Relaxed structures: ScTaO4

One point defect at a time was put into ScTaO4: Sc vacancy; Ta-on-Sc antisite; Ta vacancy. The perfect cell has 24 atoms. Its lattice was held, and the atoms relaxed.

ScTaO4 (P2/m), relaxed in r2SCAN+rVV10:
{"group": "P2/m", "cell": {"a": 4.559, "b": 3.125, "c": 5.476, "beta": 90.54}, "sites": [["O", "2m", 0.2185, 0, 0.6496], ["O", "2n", 0.2034, 0.5, 0.1866], ["Sc", "1a", 0, 0, 0], ["Ta", "1f", 0, 0.5, 0.5]]}

A neutral Sc vacancy in ScTaO4 (P2/m), 24-atom cell, spin-polarized, relaxed in r2SCAN+D3(BJ):
{"group": "C2/m", "cell": {"a": 9.184, "b": 12.497, "c": 7.11, "beta": 129.64}, "sites": [["O", "4i", 0.2002, 0.5, 0.6299], ["O", "4i", 0.2151, 0, 0.6503], ["O", "8j", 0.0063, 0.141, 0.7817], ["O", "8j", 0.0064, 0.3732, 0.8168], ["O", "8j", 0.2232, 0.2554, 0.6581], ["Sc", "2b", 0, 0.5, 0], ["Sc", "4g", 0, 0.2459, 0], ["Ta", "8j", 0.2461, 0.3806, 0.5045]]}

A neutral Sc vacancy in ScTaO4 (P2/m), 24-atom cell, spin-polarized, relaxed in rVV10:
{"group": "C2/m", "cell": {"a": 9.151, "b": 12.656, "c": 7.14, "beta": 129.11}, "sites": [["O", "4i", 0.2019, 0.5, 0.6311], ["O", "4i", 0.2132, 0, 0.653], ["O", "8j", 0.0057, 0.3731, 0.8154], ["O", "8j", 0.0133, 0.137, 0.792], ["O", "8j", 0.2175, 0.2537, 0.6549], ["Sc", "2b", 0, 0.5, 0], ["Sc", "4g", 0, 0.2447, 0], ["Ta", "8j", 0.2438, 0.1212, 0.4878]]}

A neutral Sc vacancy in ScTaO4 (P2/m), 24-atom cell, spin-polarized, relaxed in r2SCAN+rVV10:
{"group": "C2/m", "cell": {"a": 9.117, "b": 12.498, "c": 7.092, "beta": 129.46}, "sites": [["O", "4i", 0.2003, 0.5, 0.6304], ["O", "4i", 0.214, 0, 0.6506], ["O", "8j", 0.007, 0.3733, 0.8167], ["O", "8j", 0.008, 0.1414, 0.7818], ["O", "8j", 0.2224, 0.2556, 0.6582], ["Sc", "2b", 0, 0.5, 0], ["Sc", "4g", 0, 0.246, 0], ["Ta", "8j", 0.2464, 0.3806, 0.5046]]}

A neutral Ta-on-Sc antisite in ScTaO4 (P2/m), 24-atom cell, spin-polarized, relaxed in r2SCAN+D3(BJ):
{"group": "C2/m", "cell": {"a": 9.184, "b": 12.497, "c": 7.11, "beta": 129.64}, "sites": [["O", "4i", 0.2179, 0, 0.6543], ["O", "4i", 0.2247, 0.5, 0.6656], ["O", "8j", 0.01, 0.122, 0.821], ["O", "8j", 0.0105, 0.3752, 0.813], ["O", "8j", 0.2189, 0.2486, 0.6553], ["Sc", "2b", 0, 0.5, 0], ["Sc", "4g", 0, 0.2509, 0], ["Ta", "2a", 0, 0, 0], ["Ta", "8j", 0.2453, 0.3744, 0.4929]]}

A neutral Ta-on-Sc antisite in ScTaO4 (P2/m), 24-atom cell, spin-polarized, relaxed in rVV10:
{"group": "C2/m", "cell": {"a": 9.151, "b": 12.656, "c": 7.14, "beta": 129.11}, "sites": [["O", "4i", 0.2179, 0, 0.6537], ["O", "4i", 0.2254, 0.5, 0.6718], ["O", "8j", 0.0137, 0.3751, 0.8148], ["O", "8j", 0.0143, 0.1206, 0.8234], ["O", "8j", 0.2192, 0.2484, 0.6572], ["Sc", "2b", 0, 0.5, 0], ["Sc", "4g", 0, 0.2509, 0], ["Ta", "2a", 0, 0, 0], ["Ta", "8j", 0.2434, 0.3743, 0.4927]]}

A neutral Ta-on-Sc antisite in ScTaO4 (P2/m), 24-atom cell, spin-polarized, relaxed in r2SCAN+rVV10:
{"group": "C2/m", "cell": {"a": 9.117, "b": 12.498, "c": 7.092, "beta": 129.46}, "sites": [["O", "4i", 0.2171, 0, 0.6541], ["O", "4i", 0.2238, 0.5, 0.6654], ["O", "8j", 0.0108, 0.122, 0.8212], ["O", "8j", 0.0115, 0.3752, 0.8133], ["O", "8j", 0.218, 0.2486, 0.6551], ["Sc", "2b", 0, 0.5, 0], ["Sc", "4g", 0, 0.2509, 0], ["Ta", "2a", 0, 0, 0], ["Ta", "8j", 0.2453, 0.3744, 0.493]]}

A neutral Ta vacancy in ScTaO4 (P2/m), 24-atom cell, spin-polarized, relaxed in r2SCAN+D3(BJ) (doubtful: the cell, or its vacuum, may be too small for this result):
23
Lattice="-4.5645 0 5.4515 4.6194 0 5.4999 -4.592 6.2485 -0.0242" pbc="T T T"
O -3.454 6.16 1.759
O -3.764 3.172 1.988
Ta -4.587 5.046 2.712
O -1.1 3.198 3.69
O -5.719 6.16 3.665
O -3.6 1.542 4.442
O -3.603 4.917 4.463
O 1.835 1.689 5.123
Sc -4.142 3.262 5.351
Sc -8.768 6.104 5.368
Sc -4.97 6.104 5.508
Sc -0.412 3.262 5.574
O 2.795 1.689 5.85
O -5.533 4.461 6.43
O -0.953 1.542 6.482
O -0.951 4.917 6.462
O -3.454 3.198 7.235
O -3.643 6.206 7.287
Ta 0.033 1.351 8.212
Ta -4.559 4.332 8.188
O -0.789 3.172 8.937
O -5.475 6.206 9.089
O -3.585 4.461 9.946

A neutral Ta vacancy in ScTaO4 (P2/m), 24-atom cell, spin-polarized, relaxed in rVV10 (doubtful):
23
Lattice="-4.5409 0 5.5103 4.6095 0 5.5709 -4.5752 6.328 -0.0303" pbc="T T T"
O -3.433 6.243 1.766
O -3.72 3.212 2.001
Ta -4.566 5.105 2.739
O -1.095 3.224 3.743
O -5.699 6.243 3.712
O -3.579 1.562 4.5
O -3.566 4.96 4.51
O 1.841 1.725 5.158
Sc -4.138 3.295 5.408
Sc -8.744 6.186 5.421
Sc -0.385 3.295 5.641
Sc -4.929 6.186 5.567
O 2.787 1.725 5.951
O -0.944 1.562 6.548
O -5.523 4.535 6.505
O -0.957 4.96 6.538
O -3.428 3.224 7.306
O -3.595 6.29 7.373
Ta 0.043 1.372 8.31
Ta -4.532 4.38 8.279
O -0.803 3.212 9.047
O -5.469 6.29 9.186
O -3.541 4.535 10.053

A neutral Ta vacancy in ScTaO4 (P2/m), 24-atom cell, spin-polarized, relaxed in r2SCAN+rVV10 (doubtful: the cell, or its vacuum, may be too small for this result):
23
Lattice="-4.5338 0 5.4541 4.5832 0 5.4982 -4.5585 6.2491 -0.022" pbc="T T T"
O -3.423 6.163 1.761
O -3.729 3.171 1.993
Ta -4.554 5.045 2.715
O -1.099 3.196 3.691
O -5.686 6.163 3.668
O -3.572 1.542 4.446
O -3.572 4.913 4.466
O 1.808 1.696 5.131
Sc -4.12 3.259 5.355
Sc -8.709 6.105 5.373
Sc -4.934 6.105 5.511
Sc -0.406 3.259 5.573
O 2.783 1.696 5.841
O -5.505 4.463 6.433
O -0.954 1.542 6.482
O -0.953 4.913 6.462
O -3.426 3.196 7.236
O -3.612 6.205 7.291
Ta 0.029 1.353 8.213
Ta -4.53 4.335 8.191
O -0.797 3.171 8.935
O -5.447 6.205 9.091
O -3.554 4.463 9.949
